Sc2MnGeTe5 (P3m1)

The starting structure is that of Ge2Sb2Te5 (P-3m1), with Sb replaced by Sc and half of the Ge replaced by Mn in one ordered arrangement.

Method
We optimised the atoms and lattice with plane-wave rev-vdW-DF2 in VASP, keeping the symmetry. We then ran r2SCAN (GPAW) on the result.

Computing times, on virtual CPUs of a shared server
Method | k-points | One run
rev-vdW-DF2 (VASP) | 9×9×2 | not given
r2SCAN (GPAW) | 9×9×2 | 11 min on 6 CPUs
HSE03 (VASP) | 5×5×1 | not given
One run is the wall time to compute the 9-atom cell from scratch, at fixed geometry with those k-points, plus any analysis of its bands, orbitals and charges, which differs between methods.

Spin-orbit coupling is left out of the properties listed below, though the crystal holds Te. The formation energy's elemental references include antiferromagnetic fcc Mn. The spins were started parallel, and another order may lie lower.

Structure
data_Sc2MnGeTe5
_symmetry_space_group_name_H-M 'P3m1'
_symmetry_Int_Tables_number 156
_cell_length_a 4.12
_cell_length_b 4.12
_cell_length_c 16.95
_cell_angle_alpha 90
_cell_angle_beta 90
_cell_angle_gamma 120
loop_
_atom_site_label
_atom_site_fract_x
_atom_site_fract_y
_atom_site_fract_z
Sc1 0 0 0.3165
Sc2 0 0 0.6874
Mn1 0.6667 0.3333 0.896
Ge1 0.3333 0.6667 0.0981
Te1 0 0 0.9928
Te2 0.6667 0.3333 0.2041
Te3 0.3333 0.6667 0.8009
Te4 0.3333 0.6667 0.4076
Te5 0.6667 0.3333 0.5966

Sc has 6 Te at 2.83 to 3.06 Å; Mn has 6 Te at 2.87 to 2.89 Å; Ge has 6 Te at 2.97 to 2.98 Å.

Properties
Property | Method and value
Band gap (eV) | rev-vdW-DF2 gives 0.00, r2SCAN gives 0.43
Formation energy (eV/atom) | rev-vdW-DF2 gives −0.665
Spin moment per atom (μB) | rev-vdW-DF2 gives 0.55, r2SCAN gives 0.56
Volume per atom (Å³) | rev-vdW-DF2 gives 27.69
Harmonic-mean electron mass (m_e) | r2SCAN gives 0.562

It has no band gap in rev-vdW-DF2.